Re3ZrS4Te4 (R3m)

This crystal was built from Re3SnS4Te4 (R3m; itself made from ReSTe by substitution) by replacing Sn by Zr.

We optimised the atoms and lattice with plane-wave r2SCAN in VASP, keeping the symmetry. We then ran the hybrid HSE06 (VASP) on the result. For comparison we relaxed it with PBEsol (GPAW) and the machine-learned potential MACE-MPA-0.

Computing times, on virtual CPUs of a shared Intel Xeon server
Method | k-points | One run
r2SCAN (VASP) | 6×6×6 | not given
PBEsol (GPAW) | 6×6×6 | 1.9 min on 8 CPUs
MS0 (VASP) | 6×6×6 | not given
HSE06 (VASP) | 6×6×6 | not given
MACE-MPA-0 | n/a | under 1 s on 1 CPU
One run is the wall time to compute the 12-atom cell from scratch, at fixed geometry with those k-points, plus any analysis of its bands, orbitals and charges, which differs between methods. HSE06 (VASP) takes its exact exchange from every second k-point along each axis.

The formation energy's elemental references include the S8 molecule. HSE06 tends to make a metal's bands too wide and its moments too large, so a GGA is often nearer to measurement. The density of states is a broadened average over interpolated bands, and can be 20% or more from the value at the Fermi level itself.

Trigonal, R3m (No. 160, hexagonal axes), with a = 7.042 Å, c = 19.597 Å
S 9b (0.3158, 0.1579, 0.2971), 3a (0, 0, 0.1226)
Zr 3a (0, 0, 0.9042)
Te 3a (0, 0, 0.6327), 9b (0.5011, 0.0022, 0.1146)
Re 9b (0.2617, 0.1309, 0.0351)

Formation energy (eV/atom): r2SCAN gives −0.608, PBEsol gives −0.577, MACE-MPA-0 gives −0.568
Volume per atom (Å³): r2SCAN gives 23.38, PBEsol gives 22.38, MACE-MPA-0 gives 23.21
Bulk modulus (GPa): MACE-MPA-0 gives 56
Density of states within 0.4 eV of E_F (states/eV per atom): r2SCAN gives 0.42, HSE06 gives 0.29, PBEsol gives 0.44

It has no band gap in r2SCAN, and the states at the Fermi level are mainly Re d and Te p. It has none in HSE06 either.

At 0 K, MACE-MPA-0 finds no imaginary vibration at the zone centre.